Relaxed structures: CaAu2AgZn2

Biaxial strain was applied to CaAu2AgZn2 in the (0001) plane. Positive strain is tensile. The atoms and the rest of the lattice relaxed, so that the only stress is the imposed one.

CaAu2AgZn2 (P-3m1), relaxed in LDA (GPAW):
{"group": "P-3m1", "cell": {"a": 4.41, "c": 6.345}, "sites": [["Ag", "1b", 0, 0, 0.5], ["Au", "2d", "1/3", "2/3", 0.2748], ["Ca", "1a", 0, 0, 0], ["Zn", "2d", "1/3", "2/3", 0.6952]]}

CaAu2AgZn2 (P-3m1), relaxed in BEEF-vdW (VASP):
{"group": "P-3m1", "cell": {"a": 4.598, "c": 6.67}, "sites": [["Ag", "1b", 0, 0, 0.5], ["Au", "2d", "1/3", "2/3", 0.267], ["Ca", "1a", 0, 0, 0], ["Zn", "2d", "1/3", "2/3", 0.693]]}

CaAu2AgZn2 (P-3m1), relaxed in r2SCAN+SOC (our DFT code):
{"group": "P-3m1", "cell": {"a": 4.451, "c": 6.662}, "sites": [["Ag", "1b", 0, 0, 0.5], ["Au", "2d", "1/3", "2/3", 0.2778], ["Ca", "1a", 0, 0, 0], ["Zn", "2d", "1/3", "2/3", 0.6883]]}

CaAu2AgZn2 (P-3m1), relaxed in HSE06 (our DFT code):
{"group": "P-3m1", "cell": {"a": 4.525, "c": 6.623}, "sites": [["Ag", "1b", 0, 0, 0.5], ["Au", "2d", "1/3", "2/3", 0.2755], ["Ca", "1a", 0, 0, 0], ["Zn", "2d", "1/3", "2/3", 0.6882]]}

CaAu2AgZn2 (P-3m1), -1% biaxial strain in the (0001) plane, relaxed in r2SCAN (our DFT code):
{"group": "P-3m1", "cell": {"a": 4.42, "c": 6.738}, "sites": [["Ag", "1b", 0, 0, 0.5], ["Au", "2d", "1/3", "2/3", 0.2762], ["Ca", "1a", 0, 0, 0], ["Zn", "2d", "1/3", "2/3", 0.6863]]}

CaAu2AgZn2 (P-3m1), -1% biaxial strain in the (0001) plane, relaxed in PBEsol (our DFT code):
{"group": "P-3m1", "cell": {"a": 4.411, "c": 6.558}, "sites": [["Ag", "1b", 0, 0, 0.5], ["Au", "2d", "1/3", "2/3", 0.2763], ["Ca", "1a", 0, 0, 0], ["Zn", "2d", "1/3", "2/3", 0.6907]]}

CaAu2AgZn2 (P-3m1), -1% biaxial strain in the (0001) plane, relaxed in BEEF-vdW (VASP):
{"group": "P-3m1", "cell": {"a": 4.552, "c": 6.764}, "sites": [["Ag", "1b", 0, 0, 0.5], ["Au", "2d", "1/3", "2/3", 0.2672], ["Ca", "1a", 0, 0, 0], ["Zn", "2d", "1/3", "2/3", 0.6914]]}

CaAu2AgZn2 (P-3m1), -1% biaxial strain in the (0001) plane, relaxed in r2SCAN+SOC (our DFT code):
{"group": "P-3m1", "cell": {"a": 4.406, "c": 6.749}, "sites": [["Ag", "1b", 0, 0, 0.5], ["Au", "2d", "1/3", "2/3", 0.2775], ["Ca", "1a", 0, 0, 0], ["Zn", "2d", "1/3", "2/3", 0.6863]]}

CaAu2AgZn2 (P-3m1), -1% biaxial strain in the (0001) plane, relaxed in HSE06 (our DFT code):
{"group": "P-3m1", "cell": {"a": 4.48, "c": 6.694}, "sites": [["Ag", "1b", 0, 0, 0.5], ["Au", "2d", "1/3", "2/3", 0.2754], ["Ca", "1a", 0, 0, 0], ["Zn", "2d", "1/3", "2/3", 0.6868]]}

CaAu2AgZn2 (P-3m1), -2% biaxial strain in the (0001) plane, relaxed in r2SCAN (our DFT code):
{"group": "P-3m1", "cell": {"a": 4.375, "c": 6.836}, "sites": [["Ag", "1b", 0, 0, 0.5], ["Au", "2d", "1/3", "2/3", 0.2753], ["Ca", "1a", 0, 0, 0], ["Zn", "2d", "1/3", "2/3", 0.6838]]}

CaAu2AgZn2 (P-3m1), -2% biaxial strain in the (0001) plane, relaxed in PBEsol (our DFT code):
{"group": "P-3m1", "cell": {"a": 4.366, "c": 6.656}, "sites": [["Ag", "1b", 0, 0, 0.5], ["Au", "2d", "1/3", "2/3", 0.2758], ["Ca", "1a", 0, 0, 0], ["Zn", "2d", "1/3", "2/3", 0.6875]]}

CaAu2AgZn2 (P-3m1), -2% biaxial strain in the (0001) plane, relaxed in BEEF-vdW (VASP):
{"group": "P-3m1", "cell": {"a": 4.506, "c": 6.875}, "sites": [["Ag", "1b", 0, 0, 0.5], ["Au", "2d", "1/3", "2/3", 0.2657], ["Ca", "1a", 0, 0, 0], ["Zn", "2d", "1/3", "2/3", 0.6843]]}

CaAu2AgZn2 (P-3m1), -2% biaxial strain in the (0001) plane, relaxed in r2SCAN+SOC (our DFT code):
{"group": "P-3m1", "cell": {"a": 4.362, "c": 6.849}, "sites": [["Ag", "1b", 0, 0, 0.5], ["Au", "2d", "1/3", "2/3", 0.2768], ["Ca", "1a", 0, 0, 0], ["Zn", "2d", "1/3", "2/3", 0.6837]]}

CaAu2AgZn2 (P-3m1), -2% biaxial strain in the (0001) plane, relaxed in HSE06 (our DFT code):
{"group": "P-3m1", "cell": {"a": 4.435, "c": 6.763}, "sites": [["Ag", "1b", 0, 0, 0.5], ["Au", "2d", "1/3", "2/3", 0.275], ["Ca", "1a", 0, 0, 0], ["Zn", "2d", "1/3", "2/3", 0.6853]]}

CaAu2AgZn2 (P-3m1), -3% biaxial strain in the (0001) plane, relaxed in r2SCAN (our DFT code):
{"group": "P-3m1", "cell": {"a": 4.33, "c": 6.96}, "sites": [["Ag", "1b", 0, 0, 0.5], ["Au", "2d", "1/3", "2/3", 0.2738], ["Ca", "1a", 0, 0, 0], ["Zn", "2d", "1/3", "2/3", 0.68]]}

CaAu2AgZn2 (P-3m1), -3% biaxial strain in the (0001) plane, relaxed in PBEsol (our DFT code):
{"group": "P-3m1", "cell": {"a": 4.322, "c": 6.762}, "sites": [["Ag", "1b", 0, 0, 0.5], ["Au", "2d", "1/3", "2/3", 0.2746], ["Ca", "1a", 0, 0, 0], ["Zn", "2d", "1/3", "2/3", 0.6835]]}

CaAu2AgZn2 (P-3m1), -3% biaxial strain in the (0001) plane, relaxed in LDA (GPAW):
{"group": "P-3m1", "cell": {"a": 4.278, "c": 6.677}, "sites": [["Ag", "1b", 0, 0, 0.5], ["Au", "2d", "1/3", "2/3", 0.2731], ["Ca", "1a", 0, 0, 0], ["Zn", "2d", "1/3", "2/3", 0.6828]]}

CaAu2AgZn2 (P-3m1), -3% biaxial strain in the (0001) plane, relaxed in BEEF-vdW (VASP):
{"group": "P-3m1", "cell": {"a": 4.46, "c": 6.973}, "sites": [["Ag", "1b", 0, 0, 0.5], ["Au", "2d", "1/3", "2/3", 0.2645], ["Ca", "1a", 0, 0, 0], ["Zn", "2d", "1/3", "2/3", 0.6818]]}

CaAu2AgZn2 (P-3m1), -3% biaxial strain in the (0001) plane, relaxed in r2SCAN+SOC (our DFT code):
{"group": "P-3m1", "cell": {"a": 4.317, "c": 6.968}, "sites": [["Ag", "1b", 0, 0, 0.5], ["Au", "2d", "1/3", "2/3", 0.2753], ["Ca", "1a", 0, 0, 0], ["Zn", "2d", "1/3", "2/3", 0.6801]]}

CaAu2AgZn2 (P-3m1), -3% biaxial strain in the (0001) plane, relaxed in HSE06 (our DFT code):
{"group": "P-3m1", "cell": {"a": 4.389, "c": 6.959}, "sites": [["Ag", "1b", 0, 0, 0.5], ["Au", "2d", "1/3", "2/3", 0.276], ["Ca", "1a", 0, 0, 0], ["Zn", "2d", "1/3", "2/3", 0.6814]]}

CaAu2AgZn2 (P-3m1), -3% biaxial strain in the (0001) plane, other dimensions held, relaxed in r2SCAN (our DFT code):
{"group": "P-3m1", "cell": {"a": 4.33, "c": 6.649}, "sites": [["Ag", "1b", 0, 0, 0.5], ["Au", "2d", "1/3", "2/3", 0.2722], ["Ca", "1a", 0, 0, 0], ["Zn", "2d", "1/3", "2/3", 0.6885]]}

CaAu2AgZn2 (P-3m1), -3% biaxial strain in the (0001) plane, other dimensions held, relaxed in PBEsol (our DFT code):
{"group": "P-3m1", "cell": {"a": 4.322, "c": 6.442}, "sites": [["Ag", "1b", 0, 0, 0.5], ["Au", "2d", "1/3", "2/3", 0.2721], ["Ca", "1a", 0, 0, 0], ["Zn", "2d", "1/3", "2/3", 0.6944]]}

CaAu2AgZn2 (P-3m1), -3% biaxial strain in the (0001) plane, other dimensions held, relaxed in BEEF-vdW (VASP):
{"group": "P-3m1", "cell": {"a": 4.46, "c": 6.671}, "sites": [["Ag", "1b", 0, 0, 0.5], ["Au", "2d", "1/3", "2/3", 0.2638], ["Ca", "1a", 0, 0, 0], ["Zn", "2d", "1/3", "2/3", 0.6911]]}

CaAu2AgZn2 (P-3m1), -3% biaxial strain in the (0001) plane, other dimensions held, relaxed in r2SCAN+SOC (our DFT code):
{"group": "P-3m1", "cell": {"a": 4.317, "c": 6.662}, "sites": [["Ag", "1b", 0, 0, 0.5], ["Au", "2d", "1/3", "2/3", 0.2736], ["Ca", "1a", 0, 0, 0], ["Zn", "2d", "1/3", "2/3", 0.6886]]}

CaAu2AgZn2 (P-3m1), -3% biaxial strain in the (0001) plane, other dimensions held, relaxed in HSE06 (our DFT code):
{"group": "P-3m1", "cell": {"a": 4.389, "c": 6.622}, "sites": [["Ag", "1b", 0, 0, 0.5], ["Au", "2d", "1/3", "2/3", 0.2723], ["Ca", "1a", 0, 0, 0], ["Zn", "2d", "1/3", "2/3", 0.6894]]}
